Relaxed structures: CdZn7S6Te2

One point defect at a time was put into CdZn7S6Te2: S vacancy (site 3 of 6); S vacancy (site 6 of 6); Zn interstitial. The perfect cell has 48 atoms. Its lattice was held, and the atoms relaxed.

CdZn7S6Te2 (P3m1), relaxed in HSE06:
{"group": "P3m1", "cell": {"a": 4.004, "c": 26.258}, "sites": [["Cd", "1a", 0, 0, 0.6227], ["S", "1a", 0, 0, 0.3539], ["S", "1a", 0, 0, 0.7196], ["S", "1b", "1/3", "2/3", 0.4701], ["S", "1b", "1/3", "2/3", 0.8365], ["S", "1c", "2/3", "1/3", 0.095], ["S", "1c", "2/3", "1/3", 0.586], ["Te", "1a", 0, 0, 0.964], ["Te", "1b", "1/3", "2/3", 0.2226], ["Zn", "1a", 0, 0, 0.265], ["Zn", "1a", 0, 0, 0.8631], ["Zn", "1b", "1/3", "2/3", 0.1217], ["Zn", "1b", "1/3", "2/3", 0.3805], ["Zn", "1b", "1/3", "2/3", 0.7468], ["Zn", "1c", "2/3", "1/3", 0.0062], ["Zn", "1c", "2/3", "1/3", 0.4967]]}

A neutral S vacancy (site 3 of 6) in CdZn7S6Te2 (P3m1), 48-atom cell, relaxed in HSE06:
47
Lattice="6.0057 3.4674 0 6.0057 -3.4674 0 0 0 -26.2584" pbc="T T T"
Zn 8.009 2.05 -26.202
Zn 6.082 -1.212 -26.124
Zn 3.931 2.255 -26.124
S 8.009 2.204 -23.853
S 6.019 -1.239 -23.801
S 3.994 2.228 -23.801
Zn 2.004 1.057 -23.099
Zn 6.013 1.076 -23.093
Zn 10.005 1.076 -23.093
Te 2.004 1.133 -20.448
Te 6.005 1.143 -20.444
Te 10.014 1.143 -20.444
Zn 4.005 -0.009 -19.312
Zn 8.009 -0.011 -19.325
Zn 6.008 3.458 -19.312
S 6.009 -3.433 -16.98
S 4.004 0.034 -16.98
S 8.009 0.034 -16.99
Zn 4.005 -2.276 -16.263
Zn 8.009 -2.268 -16.26
Zn 6.008 1.191 -16.263
S 4.002 -2.237 -13.914
S 8.009 -2.224 -13.91
S 6.011 1.23 -13.914
Zn 2.004 -1.063 -13.207
Zn 5.996 -1.077 -13.187
Zn 10.022 -1.077 -13.187
S 2.004 -1.017 -10.87
S 5.974 -1.031 -10.842
S 10.044 -1.031 -10.842
Cd 8.009 0.121 -9.941
Cd 6.038 -3.329 -9.828
Cd 3.975 0.139 -9.828
S 8.009 0.232 -7.415
S 6.065 -3.264 -7.275
S 3.948 0.203 -7.275
Zn 4.027 -2.14 -6.712
Zn 5.986 1.327 -6.712
Zn 8.009 -1.993 -6.287
S 6.043 1.091 -4.342
S 9.975 1.091 -4.342
Zn 8.009 -0.661 -4.115
Zn 4.515 -0.351 -3.437
Zn 5.497 3.117 -3.437
Te 8.009 -0.182 -1.218
Te 4 -0.11 -0.919
Te 6.013 3.358 -0.919

A neutral S vacancy (site 3 of 6) in CdZn7S6Te2 (P3m1), 48-atom cell, relaxed in PBEsol:
47
Lattice="5.9273 3.4221 0 5.9273 -3.4221 0 0 0 -25.9585" pbc="T T T"
Zn 7.905 2.019 -25.902
Zn 6.012 -1.183 -25.83
Zn 9.797 -1.183 -25.83
S 7.905 2.177 -23.584
S 5.942 -1.217 -23.535
S 3.941 2.205 -23.535
Zn 1.977 1.044 -22.845
Zn 5.932 1.067 -22.838
Zn 9.878 1.067 -22.838
Te 1.977 1.123 -20.224
Te 5.926 1.134 -20.219
Te 9.883 1.134 -20.219
Zn 3.952 -0.004 -19.086
Zn 7.905 -0.007 -19.102
Zn 5.93 3.418 -19.086
S 5.93 -3.388 -16.783
S 3.952 0.034 -16.783
S 7.905 0.034 -16.796
Zn 3.952 -2.247 -16.08
Zn 7.905 -2.239 -16.075
Zn 5.93 1.175 -16.08
S 3.949 -2.212 -13.756
S 5.933 1.21 -13.756
S 7.905 -2.197 -13.749
Zn 1.977 -1.054 -13.063
Zn 5.917 -1.068 -13.042
Zn 9.892 -1.068 -13.042
S 1.977 -1.011 -10.753
S 5.889 -1.024 -10.724
S 9.92 -1.024 -10.724
Cd 7.905 0.108 -9.821
Cd 5.964 -3.29 -9.694
Cd 3.918 0.132 -9.694
S 7.905 0.214 -7.317
S 5.995 -3.217 -7.169
S 3.887 0.205 -7.169
Zn 3.972 -2.114 -6.63
Zn 5.911 1.308 -6.63
Zn 7.905 -1.97 -6.191
S 5.992 1.067 -4.292
S 9.817 1.067 -4.292
Zn 7.905 -0.665 -4.062
Zn 4.449 -0.34 -3.406
Zn 5.434 3.082 -3.406
Te 7.905 -0.172 -1.243
Te 3.945 -0.101 -0.909
Te 5.937 3.321 -0.909

A neutral S vacancy (site 3 of 6) in CdZn7S6Te2 (P3m1), 48-atom cell, relaxed in r2SCAN:
47
Lattice="5.9724 3.4482 0 5.9724 -3.4482 0 0 0 -26.1312" pbc="T T T"
Zn 7.965 2.036 -26.072
Zn 6.05 -1.208 -26
Zn 3.907 2.241 -26
S 5.986 -1.233 -23.691
S 3.972 2.216 -23.691
S 7.965 2.189 -23.739
Zn 1.993 1.05 -22.99
Zn 5.978 1.069 -22.984
Zn 9.952 1.069 -22.984
Te 1.993 1.127 -20.353
Te 5.971 1.137 -20.349
Te 9.959 1.137 -20.349
Zn 3.982 -0.009 -19.22
Zn 7.965 -0.011 -19.235
Zn 5.975 3.439 -19.22
S 5.975 -3.415 -16.902
S 3.982 0.033 -16.902
S 7.965 0.033 -16.914
Zn 3.982 -2.264 -16.191
Zn 7.965 -2.256 -16.186
Zn 5.975 1.184 -16.191
S 3.98 -2.228 -13.856
S 5.978 1.221 -13.856
S 7.965 -2.213 -13.85
Zn 1.993 -1.059 -13.155
Zn 5.962 -1.074 -13.134
Zn 9.968 -1.074 -13.134
S 1.993 -1.014 -10.834
S 5.935 -1.029 -10.805
S 9.995 -1.029 -10.805
Cd 7.965 0.112 -9.892
Cd 6.008 -3.313 -9.763
Cd 3.949 0.135 -9.763
S 7.965 0.233 -7.367
S 6.037 -3.235 -7.215
S 3.92 0.213 -7.215
Zn 4.003 -2.121 -6.673
Zn 5.954 1.327 -6.673
Zn 7.965 -1.966 -6.211
S 6.018 1.084 -4.316
S 9.912 1.084 -4.316
Zn 7.965 -0.654 -4.081
Zn 4.491 -0.346 -3.42
Zn 5.467 3.102 -3.42
Te 7.965 -0.181 -1.217
Te 3.976 -0.112 -0.913
Te 5.981 3.336 -0.913

A neutral S vacancy (site 6 of 6) in CdZn7S6Te2 (P3m1), 48-atom cell, relaxed in HSE06:
{"group": "P31m", "cell": {"a": 6.935, "c": 26.258}, "sites": [["Cd", "3c", 0, 0.3332, 0.3761], ["S", "1a", 0, 0, 0.4143], ["S", "2b", "1/3", "2/3", 0.4143], ["S", "2b", "1/3", "2/3", 0.9083], ["S", "3c", 0, 0.3327, 0.2788], ["S", "3c", 0, 0.3339, 0.6499], ["S", "3c", 0, 0.6634, 0.1602], ["S", "3c", 0, 0.6668, 0.5319], ["Te", "3c", 0, 0.3083, 0.0304], ["Te", "3c", 0, 0.6699, 0.7827], ["Zn", "1a", 0, 0, 0.5039], ["Zn", "1a", 0, 0, 0.965], ["Zn", "2b", "1/3", "2/3", 0.5039], ["Zn", "2b", "1/3", "2/3", 0.9985], ["Zn", "3c", 0, 0.3277, 0.1321], ["Zn", "3c", 0, 0.3349, 0.7391], ["Zn", "3c", 0, 0.6652, 0.884], ["Zn", "3c", 0, 0.6656, 0.2501], ["Zn", "3c", 0, 0.6668, 0.6218]]}

A neutral S vacancy (site 6 of 6) in CdZn7S6Te2 (P3m1), 48-atom cell, relaxed in PBEsol:
{"group": "P31m", "cell": {"a": 6.844, "c": 25.959}, "sites": [["Cd", "3c", 0, 0.6668, 0.6244], ["S", "1a", 0, 0, 0.5852], ["S", "2b", "1/3", "2/3", 0.0915], ["S", "2b", "1/3", "2/3", 0.5853], ["S", "3c", 0, 0.3332, 0.4675], ["S", "3c", 0, 0.3376, 0.8409], ["S", "3c", 0, 0.666, 0.3494], ["S", "3c", 0, 0.6675, 0.7221], ["Te", "3c", 0, 0.3305, 0.2158], ["Te", "3c", 0, 0.6965, 0.971], ["Zn", "1a", 0, 0, 0.0407], ["Zn", "1a", 0, 0, 0.4954], ["Zn", "2b", "1/3", "2/3", 0.0024], ["Zn", "2b", "1/3", "2/3", 0.4954], ["Zn", "3c", 0, 0.3245, 0.1139], ["Zn", "3c", 0, 0.3331, 0.3774], ["Zn", "3c", 0, 0.3347, 0.7505], ["Zn", "3c", 0, 0.6664, 0.26], ["Zn", "3c", 0, 0.6733, 0.8689]]}

A neutral S vacancy (site 6 of 6) in CdZn7S6Te2 (P3m1), 48-atom cell, relaxed in r2SCAN:
{"group": "P31m", "cell": {"a": 6.896, "c": 26.131}, "sites": [["Cd", "3c", 0, 0.6668, 0.6242], ["S", "1a", 0, 0, 0.5849], ["S", "2b", "1/3", "2/3", 0.0917], ["S", "2b", "1/3", "2/3", 0.5849], ["S", "3c", 0, 0.3332, 0.4674], ["S", "3c", 0, 0.337, 0.8406], ["S", "3c", 0, 0.6661, 0.3495], ["S", "3c", 0, 0.6674, 0.722], ["Te", "3c", 0, 0.3304, 0.2166], ["Te", "3c", 0, 0.6927, 0.9706], ["Zn", "1a", 0, 0, 0.0383], ["Zn", "1a", 0, 0, 0.4954], ["Zn", "2b", "1/3", "2/3", 0.0022], ["Zn", "2b", "1/3", "2/3", 0.4954], ["Zn", "3c", 0, 0.3295, 0.1149], ["Zn", "3c", 0, 0.3331, 0.3776], ["Zn", "3c", 0, 0.3346, 0.7506], ["Zn", "3c", 0, 0.6659, 0.2603], ["Zn", "3c", 0, 0.6728, 0.8688]]}

A neutral Zn interstitial in CdZn7S6Te2 (P3m1), 48-atom cell, relaxed in HSE06:
{"group": "P31m", "cell": {"a": 6.935, "c": 26.258}, "sites": [["Cd", "1a", 0, 0, 0.377], ["Cd", "2b", "1/3", "2/3", 0.3763], ["S", "1a", 0, 0, 0.2811], ["S", "1a", 0, 0, 0.6411], ["S", "2b", "1/3", "2/3", 0.2803], ["S", "2b", "1/3", "2/3", 0.6405], ["S", "3c", 0, 0.3312, 0.1654], ["S", "3c", 0, 0.3328, 0.5264], ["S", "3c", 0, 0.6395, 0.9106], ["S", "3c", 0, 0.6661, 0.4123], ["Te", "1a", 0, 0, 0.0362], ["Te", "2b", "1/3", "2/3", 0.0417], ["Te", "3c", 0, 0.3422, 0.7739], ["Zn", "1a", 0, 0, 0.1371], ["Zn", "1a", 0, 0, 0.7285], ["Zn", "1a", 0, 0, 0.8316], ["Zn", "2b", "1/3", "2/3", 0.1411], ["Zn", "2b", "1/3", "2/3", 0.7285], ["Zn", "3c", 0, 0.3106, 0.8869], ["Zn", "3c", 0, 0.3318, 0.2543], ["Zn", "3c", 0, 0.3337, 0.6152], ["Zn", "3c", 0, 0.6582, 0.9986], ["Zn", "3c", 0, 0.6662, 0.5008]]}

A neutral Zn interstitial in CdZn7S6Te2 (P3m1), 48-atom cell, relaxed in PBEsol:
{"group": "P31m", "cell": {"a": 6.844, "c": 25.959}, "sites": [["Cd", "1a", 0, 0, 0.6231], ["Cd", "2b", "1/3", "2/3", 0.6241], ["S", "1a", 0, 0, 0.3573], ["S", "1a", 0, 0, 0.7193], ["S", "2b", "1/3", "2/3", 0.3594], ["S", "2b", "1/3", "2/3", 0.7202], ["S", "3c", 0, 0.3342, 0.587], ["S", "3c", 0, 0.3584, 0.0903], ["S", "3c", 0, 0.6675, 0.4731], ["S", "3c", 0, 0.6689, 0.8351], ["Te", "1a", 0, 0, 0.9642], ["Te", "2b", "1/3", "2/3", 0.9588], ["Te", "3c", 0, 0.6551, 0.2248], ["Zn", "1a", 0, 0, 0.167], ["Zn", "1a", 0, 0, 0.2694], ["Zn", "1a", 0, 0, 0.8633], ["Zn", "2b", "1/3", "2/3", 0.2717], ["Zn", "2b", "1/3", "2/3", 0.8593], ["Zn", "3c", 0, 0.334, 0.4985], ["Zn", "3c", 0, 0.3413, 0.0024], ["Zn", "3c", 0, 0.6676, 0.3841], ["Zn", "3c", 0, 0.6682, 0.7459], ["Zn", "3c", 0, 0.6866, 0.1145]]}

A neutral Zn interstitial in CdZn7S6Te2 (P3m1), 48-atom cell, relaxed in r2SCAN:
{"group": "P31m", "cell": {"a": 6.896, "c": 26.131}, "sites": [["Cd", "1a", 0, 0, 0.6231], ["Cd", "2b", "1/3", "2/3", 0.624], ["S", "1a", 0, 0, 0.358], ["S", "1a", 0, 0, 0.7193], ["S", "2b", "1/3", "2/3", 0.3592], ["S", "2b", "1/3", "2/3", 0.7203], ["S", "3c", 0, 0.3341, 0.5869], ["S", "3c", 0, 0.3624, 0.0897], ["S", "3c", 0, 0.6673, 0.473], ["S", "3c", 0, 0.6691, 0.835], ["Te", "1a", 0, 0, 0.9647], ["Te", "2b", "1/3", "2/3", 0.9587], ["Te", "3c", 0, 0.6571, 0.2256], ["Zn", "1a", 0, 0, 0.1681], ["Zn", "1a", 0, 0, 0.2705], ["Zn", "1a", 0, 0, 0.8637], ["Zn", "2b", "1/3", "2/3", 0.2714], ["Zn", "2b", "1/3", "2/3", 0.8593], ["Zn", "3c", 0, 0.3339, 0.4985], ["Zn", "3c", 0, 0.3422, 0.002], ["Zn", "3c", 0, 0.6668, 0.3843], ["Zn", "3c", 0, 0.6684, 0.7462], ["Zn", "3c", 0, 0.6921, 0.1136]]}
